PbCd3Se2Te2 (Cm)

The starting structure is that of CdSe (P6_3mc), with 1/2 of the Se replaced by Te and 1/4 of the Cd replaced by Pb in one ordered arrangement.

Method
The geometry is from PBEsol (VASP, 450 eV cutoff) under symmetry constraints. Single-point runs followed with the hybrid HSE06@PBE (GPAW). Values from the machine-learned potential MACE-MPA-0 follow a separate relaxation.

Computing times, on virtual CPUs of a shared server
Method | k-points | One run
PBEsol (VASP) | 6×4×6 | not given
GLLB-SC (GPAW) | 6×4×6 | 5.6 min on 2 CPUs
HSE06@PBE (GPAW) | 4×2×4 | 7.6 min on 4 CPUs
MACE-MPA-0 | n/a | under 1 s on 1 CPU
One run is the wall time to compute the 8-atom cell from scratch, at fixed geometry with those k-points, plus any analysis of its bands, orbitals and charges, which differs between methods.

The HSE06@PBE k-mesh misses a band edge, which was reached by a step of 0.30 eV along the PBEsol bands. Spin-orbit coupling is left out of the properties listed below, though the crystal holds Pb and Te. In PBEsol, the conduction edge lies off the points of symmetry and was only roughly located, which at times puts the electron mass 10% or more off. In PBEsol, the valence edge lies off the points of symmetry and was only roughly located, which at times puts the hole mass 10% or more off.

Structure
The crystal is monoclinic (Cm). Its primitive cell in POSCAR format:
PbCd3Se2Te2
1.0
0 4.4382 0
-2.8887 0 6.9695
7.9459 -2.2191 0.7423
Se Cd Te Pb
2 3 2 1
Direct
0.9222 0.2191 0.8443
0.1975 0.923 0.3951
0.7502 0.1083 0.5004
0.2528 0.6245 0.5056
0.4905 0.1339 0.9809
0.6698 0.3987 0.3397
0.4373 0.7412 0.8746
0.0314 0.603 0.0628

Properties
Property | Method and value
Band gap (eV) | PBEsol gives 0.78, HSE06@PBE gives 1.43
Formation energy (eV/atom) | PBEsol gives −0.381, MACE-MPA-0 gives −0.472
Volume per atom (Å³) | PBEsol gives 31.91, MACE-MPA-0 gives 35.03
Bulk modulus (GPa) | MACE-MPA-0 gives 17
Harmonic-mean electron mass (m_e) | PBEsol gives 0.217
Harmonic-mean hole mass (m_e) | PBEsol gives 0.51

In PBEsol the gap is indirect; the valence edge is mainly Se p and Te p.

Stability
At 0 K, MACE-MPA-0 finds no imaginary vibration in a supercell of 64 atoms.